Relaxed structures: TlI

In TlI, every I atom was replaced by Cl or Br. Each began in the structure of TlI, and the atoms and the lattice relaxed within its symmetry.

TlBr (Fm-3m), held on the lattice of TlI, relaxed in PBE (Quantum ESPRESSO):
{"group": "Fm-3m", "cell": {"a": 7.109}, "sites": [["Br", "4b", 0, 0, 0.5], ["Tl", "4a", 0, 0, 0]]}
